Relaxed structures: BaAgGa3

In BaAgGa3, every Ga atom was replaced by Al or Ge. Each began in the structure of BaAgGa3, and the atoms and the lattice relaxed within its symmetry.

BaAgGa3 (I4mm), relaxed in optB88-vdW (VASP):
{"group": "I4mm", "cell": {"a": 4.589, "c": 11.153}, "sites": [["Ag", "2a", 0, 0, 0.6253], ["Ba", "2a", 0, 0, 0.0007], ["Ga", "2a", 0, 0, 0.3841], ["Ga", "4b", 0, 0.5, 0.2528]]}

BaAgGa3 (I4mm), relaxed in MS1 (VASP):
{"group": "I4mm", "cell": {"a": 4.56, "c": 11.038}, "sites": [["Ag", "2a", 0, 0, 0.6287], ["Ba", "2a", 0, 0, 0.9986], ["Ga", "2a", 0, 0, 0.3869], ["Ga", "4b", 0, 0.5, 0.2507]]}

BaAgAl3 (I4mm), relaxed in optB88-vdW (VASP):
{"group": "I4mm", "cell": {"a": 4.506, "c": 11.628}, "sites": [["Ag", "2a", 0, 0, 0.6245], ["Al", "2a", 0, 0, 0.3867], ["Al", "4b", 0, 0.5, 0.2519], ["Ba", "2a", 0, 0, 0.0007]]}

BaAgAl3 (I4mm), relaxed in MS1 (VASP):
{"group": "I4mm", "cell": {"a": 4.503, "c": 11.545}, "sites": [["Ag", "2a", 0, 0, 0.627], ["Al", "2a", 0, 0, 0.3867], ["Al", "4b", 0, 0.5, 0.2517], ["Ba", "2a", 0, 0, 0.9986]]}

BaAgGe3 (I4mm), relaxed in optB88-vdW (VASP):
{"group": "I4mm", "cell": {"a": 4.713, "c": 10.598}, "sites": [["Ag", "2a", 0, 0, 0.6321], ["Ba", "2a", 0, 0, 0.9987], ["Ge", "2a", 0, 0, 0.3813], ["Ge", "4b", 0, 0.5, 0.2519]]}

BaAgGe3 (I4mm), relaxed in MS1 (VASP):
{"group": "I4mm", "cell": {"a": 4.651, "c": 10.521}, "sites": [["Ag", "2a", 0, 0, 0.6341], ["Ba", "2a", 0, 0, 0.9968], ["Ge", "2a", 0, 0, 0.3826], ["Ge", "4b", 0, 0.5, 0.251]]}

BaAgAl3 (I4mm), held on the lattice of BaAgGa3, relaxed in PBEsol (our DFT code):
{"group": "I4mm", "cell": {"a": 4.496, "c": 11.0}, "sites": [["Ag", "2a", 0, 0, 0.6277], ["Al", "2a", 0, 0, 0.3896], ["Al", "4b", 0, 0.5, 0.2504], ["Ba", "2a", 0, 0, 0.9976]]}

BaAgAl3 (I4mm), held on the lattice of BaAgGa3, relaxed in optB88-vdW (VASP):
{"group": "I4mm", "cell": {"a": 4.589, "c": 11.153}, "sites": [["Ag", "2a", 0, 0, 0.6276], ["Al", "2a", 0, 0, 0.3872], ["Al", "4b", 0, 0.5, 0.2509], ["Ba", "2a", 0, 0, 0.999]]}

BaAgAl3 (I4mm), held on the lattice of BaAgGa3, relaxed in r2SCAN (our DFT code):
{"group": "I4mm", "cell": {"a": 4.537, "c": 11.177}, "sites": [["Ag", "2a", 0, 0, 0.6274], ["Al", "2a", 0, 0, 0.3869], ["Al", "4b", 0, 0.5, 0.251], ["Ba", "2a", 0, 0, 0.9993]]}

BaAgAl3 (I4mm), held on the lattice of BaAgGa3, relaxed in MS1 (VASP):
{"group": "I4mm", "cell": {"a": 4.558, "c": 11.046}, "sites": [["Ag", "2a", 0, 0, 0.6292], ["Al", "2a", 0, 0, 0.3878], ["Al", "4b", 0, 0.5, 0.2507], ["Ba", "2a", 0, 0, 0.9971]]}
